Relaxed structures: V2WMoS8

One point defect at a time was put into V2WMoS8: Mo-on-V antisite; W interstitial; Li interstitial. The perfect cell has 36 atoms. Its lattice was held, and the atoms relaxed.

V2WMoS8 (P-6m2), spin-polarized, relaxed in r2SCAN+D3(BJ):
{"group": "P-6m2", "cell": {"a": 3.168, "c": 24.392}, "sites": [["Mo", "1e", "2/3", "1/3", 0], ["S", "2h", "1/3", "2/3", 0.0637], ["S", "2h", "1/3", "2/3", 0.4361], ["S", "2i", "2/3", "1/3", 0.1891], ["S", "2i", "2/3", "1/3", 0.3103], ["V", "2h", "1/3", "2/3", 0.2497], ["W", "1f", "2/3", "1/3", 0.5]]}

V2WMoS8 (P-6m2), spin-polarized, relaxed in rVV10:
{"group": "P-6m2", "cell": {"a": 3.214, "c": 24.459}, "sites": [["Mo", "1c", "1/3", "2/3", 0], ["S", "2h", "1/3", "2/3", 0.1886], ["S", "2h", "1/3", "2/3", 0.3106], ["S", "2i", "2/3", "1/3", 0.0644], ["S", "2i", "2/3", "1/3", 0.4353], ["V", "2i", "2/3", "1/3", 0.2496], ["W", "1d", "1/3", "2/3", 0.5]]}

V2WMoS8 (P-6m2), spin-polarized, relaxed in r2SCAN+D3(BJ)-ATM:
{"group": "P-6m2", "cell": {"a": 3.173, "c": 24.64}, "sites": [["Mo", "1c", "1/3", "2/3", 0], ["S", "2h", "1/3", "2/3", 0.1899], ["S", "2h", "1/3", "2/3", 0.3099], ["S", "2i", "2/3", "1/3", 0.063], ["S", "2i", "2/3", "1/3", 0.4368], ["V", "2i", "2/3", "1/3", 0.2499], ["W", "1d", "1/3", "2/3", 0.5]]}

A neutral Mo-on-V antisite in V2WMoS8 (P-6m2), 36-atom cell, spin-polarized, relaxed in r2SCAN+D3(BJ):
{"group": "P31m", "cell": {"a": 5.488, "c": 24.392}, "sites": [["Mo", "1a", 0, 0, 0.2496], ["Mo", "3c", 0, 0.3333, 0.0005], ["S", "1a", 0, 0, 0.0642], ["S", "1a", 0, 0, 0.4357], ["S", "1a", 0, 0, 0.5636], ["S", "1a", 0, 0, 0.9368], ["S", "2b", "1/3", "2/3", 0.0641], ["S", "2b", "1/3", "2/3", 0.4358], ["S", "2b", "1/3", "2/3", 0.5636], ["S", "2b", "1/3", "2/3", 0.9368], ["S", "3c", 0, 0.3333, 0.6897], ["S", "3c", 0, 0.3333, 0.8108], ["S", "3c", 0, 0.3385, 0.1883], ["S", "3c", 0, 0.3386, 0.3108], ["V", "1a", 0, 0, 0.7503], ["V", "2b", "1/3", "2/3", 0.2496], ["V", "2b", "1/3", "2/3", 0.7503], ["W", "3c", 0, 0.3333, 0.4997]]}

A neutral Mo-on-V antisite in V2WMoS8 (P-6m2), 36-atom cell, spin-polarized, relaxed in rVV10:
{"group": "P31m", "cell": {"a": 5.566, "c": 24.459}, "sites": [["Mo", "1a", 0, 0, 0.2495], ["Mo", "3c", 0, 0.3333, 0.0001], ["S", "1a", 0, 0, 0.0645], ["S", "1a", 0, 0, 0.4353], ["S", "1a", 0, 0, 0.5648], ["S", "1a", 0, 0, 0.9357], ["S", "2b", "1/3", "2/3", 0.0644], ["S", "2b", "1/3", "2/3", 0.4354], ["S", "2b", "1/3", "2/3", 0.5648], ["S", "2b", "1/3", "2/3", 0.9357], ["S", "3c", 0, 0.3333, 0.6893], ["S", "3c", 0, 0.3333, 0.8113], ["S", "3c", 0, 0.3399, 0.3113], ["S", "3c", 0, 0.34, 0.1879], ["V", "1a", 0, 0, 0.7503], ["V", "2b", "1/3", "2/3", 0.2496], ["V", "2b", "1/3", "2/3", 0.7503], ["W", "3c", 0, 0.3333, 0.5001]]}

A neutral Mo-on-V antisite in V2WMoS8 (P-6m2), 36-atom cell, spin-polarized, relaxed in r2SCAN+D3(BJ)-ATM:
{"group": "P31m", "cell": {"a": 5.496, "c": 24.64}, "sites": [["Mo", "1a", 0, 0, 0.2498], ["Mo", "3c", 0, 0.3333, 0.0005], ["S", "1a", 0, 0, 0.0635], ["S", "1a", 0, 0, 0.4363], ["S", "1a", 0, 0, 0.5628], ["S", "1a", 0, 0, 0.9375], ["S", "2b", "1/3", "2/3", 0.0634], ["S", "2b", "1/3", "2/3", 0.4364], ["S", "2b", "1/3", "2/3", 0.5628], ["S", "2b", "1/3", "2/3", 0.9374], ["S", "3c", 0, 0.3333, 0.6902], ["S", "3c", 0, "1/3", 0.8102], ["S", "3c", 0, 0.3384, 0.3104], ["S", "3c", 0, 0.3385, 0.1892], ["V", "1a", 0, 0, 0.7502], ["V", "2b", "1/3", "2/3", 0.2498], ["V", "2b", "1/3", "2/3", 0.7502], ["W", "3c", 0, 0.3333, 0.4996]]}

A neutral W interstitial in V2WMoS8 (P-6m2), 36-atom cell, spin-polarized, relaxed in r2SCAN+D3(BJ):
{"group": "P31m", "cell": {"a": 5.488, "c": 24.392}, "sites": [["Mo", "1a", 0, 0, 0.001], ["Mo", "2b", "1/3", "2/3", 0.0011], ["S", "1a", 0, 0, 0.6874], ["S", "1a", 0, 0, 0.8085], ["S", "2b", "1/3", "2/3", 0.6873], ["S", "2b", "1/3", "2/3", 0.8085], ["S", "3c", 0, 0.332, 0.3076], ["S", "3c", 0, 0.3349, 0.1876], ["S", "3c", 0, 0.665, 0.4323], ["S", "3c", 0, 0.6667, 0.9372], ["S", "3c", 0, 0.6667, 0.0646], ["S", "3c", 0, 0.6671, 0.5615], ["V", "1a", 0, 0, 0.2466], ["V", "2b", "1/3", "2/3", 0.2479], ["V", "3c", 0, 0.6667, 0.748], ["W", "1a", 0, 0, 0.3692], ["W", "1a", 0, 0, 0.4979], ["W", "2b", "1/3", "2/3", 0.4971]]}

A neutral W interstitial in V2WMoS8 (P-6m2), 36-atom cell, spin-polarized, relaxed in rVV10:
{"group": "P31m", "cell": {"a": 5.566, "c": 24.459}, "sites": [["Mo", "1a", 0, 0, 0.9998], ["Mo", "2b", "1/3", "2/3", 0.9998], ["S", "1a", 0, 0, 0.6878], ["S", "1a", 0, 0, 0.8097], ["S", "2b", "1/3", "2/3", 0.6878], ["S", "2b", "1/3", "2/3", 0.8097], ["S", "3c", 0, 0.3322, 0.307], ["S", "3c", 0, 0.3347, 0.1854], ["S", "3c", 0, 0.6641, 0.4332], ["S", "3c", 0, 0.6666, 0.9353], ["S", "3c", 0, 0.6667, 0.064], ["S", "3c", 0, 0.6674, 0.5642], ["V", "1a", 0, 0, 0.2451], ["V", "2b", "1/3", "2/3", 0.2463], ["V", "3c", 0, 0.6667, 0.749], ["W", "1a", 0, 0, 0.3691], ["W", "1a", 0, 0, 0.4997], ["W", "2b", "1/3", "2/3", 0.499]]}

A neutral W interstitial in V2WMoS8 (P-6m2), 36-atom cell, spin-polarized, relaxed in r2SCAN+D3(BJ)-ATM:
{"group": "P31m", "cell": {"a": 5.496, "c": 24.64}, "sites": [["Mo", "1a", 0, 0, 0.0013], ["Mo", "2b", "1/3", "2/3", 0.0013], ["S", "1a", 0, 0, 0.6873], ["S", "1a", 0, 0, 0.8072], ["S", "2b", "1/3", "2/3", 0.6873], ["S", "2b", "1/3", "2/3", 0.8072], ["S", "3c", 0, 0.3316, 0.3083], ["S", "3c", 0, 0.3349, 0.1895], ["S", "3c", 0, 0.6653, 0.4321], ["S", "3c", 0, 0.6667, 0.9381], ["S", "3c", 0, 0.6667, 0.0641], ["S", "3c", 0, 0.6671, 0.5599], ["V", "1a", 0, 0, 0.2479], ["V", "2b", "1/3", "2/3", 0.2493], ["V", "3c", 0, 0.6667, 0.7473], ["W", "1a", 0, 0, 0.3695], ["W", "1a", 0, 0, 0.497], ["W", "2b", "1/3", "2/3", 0.4962]]}

A neutral Li interstitial in V2WMoS8 (P-6m2), 36-atom cell, spin-polarized, relaxed in r2SCAN+D3(BJ):
{"group": "P31m", "cell": {"a": 5.488, "c": 24.392}, "sites": [["Li", "1a", 0, 0, 0.1347], ["Mo", "1a", 0, 0, 0.9971], ["Mo", "2b", "1/3", "2/3", 0.9971], ["S", "1a", 0, 0, 0.441], ["S", "1a", 0, 0, 0.5688], ["S", "2b", "1/3", "2/3", 0.441], ["S", "2b", "1/3", "2/3", 0.5688], ["S", "3c", 0, 0.3329, 0.3177], ["S", "3c", 0, 0.3333, 0.8136], ["S", "3c", 0, 0.3333, 0.6928], ["S", "3c", 0, 0.3364, 0.1972], ["S", "3c", 0, 0.6644, 0.0608], ["S", "3c", 0, 0.6667, 0.9333], ["V", "1a", 0, 0, 0.258], ["V", "1a", 0, 0, 0.7532], ["V", "2b", "1/3", "2/3", 0.2579], ["V", "2b", "1/3", "2/3", 0.7532], ["W", "3c", 0, 0.3333, 0.5049]]}

A neutral Li interstitial in V2WMoS8 (P-6m2), 36-atom cell, spin-polarized, relaxed in rVV10:
{"group": "P31m", "cell": {"a": 5.566, "c": 24.459}, "sites": [["Li", "1a", 0, 0, 0.1347], ["Mo", "1a", 0, 0, 0.9964], ["Mo", "2b", "1/3", "2/3", 0.9965], ["S", "1a", 0, 0, 0.4406], ["S", "1a", 0, 0, 0.5699], ["S", "2b", "1/3", "2/3", 0.4406], ["S", "2b", "1/3", "2/3", 0.5699], ["S", "3c", 0, 0.3331, 0.3185], ["S", "3c", 0, 0.3333, 0.8139], ["S", "3c", 0, 0.3333, 0.6923], ["S", "3c", 0, 0.3367, 0.197], ["S", "3c", 0, 0.6642, 0.0609], ["S", "3c", 0, 0.6667, 0.9319], ["V", "1a", 0, 0, 0.2585], ["V", "1a", 0, 0, 0.7531], ["V", "2b", "1/3", "2/3", 0.2583], ["V", "2b", "1/3", "2/3", 0.7531], ["W", "3c", 0, 0.3333, 0.5053]]}

A neutral Li interstitial in V2WMoS8 (P-6m2), 36-atom cell, spin-polarized, relaxed in r2SCAN+D3(BJ)-ATM:
{"group": "P31m", "cell": {"a": 5.496, "c": 24.64}, "sites": [["Li", "1a", 0, 0, 0.1353], ["Mo", "1a", 0, 0, 0.997], ["Mo", "2b", "1/3", "2/3", 0.9972], ["S", "1a", 0, 0, 0.4416], ["S", "1a", 0, 0, 0.5681], ["S", "2b", "1/3", "2/3", 0.4416], ["S", "2b", "1/3", "2/3", 0.5681], ["S", "3c", 0, 0.3329, 0.3172], ["S", "3c", 0, 0.3333, 0.8129], ["S", "3c", 0, 0.3333, 0.6933], ["S", "3c", 0, 0.336, 0.1979], ["S", "3c", 0, 0.6649, 0.0601], ["S", "3c", 0, 0.6666, 0.934], ["V", "1a", 0, 0, 0.2581], ["V", "1a", 0, 0, 0.753], ["V", "2b", "1/3", "2/3", 0.258], ["V", "2b", "1/3", "2/3", 0.753], ["W", "3c", 0, "1/3", 0.5048]]}
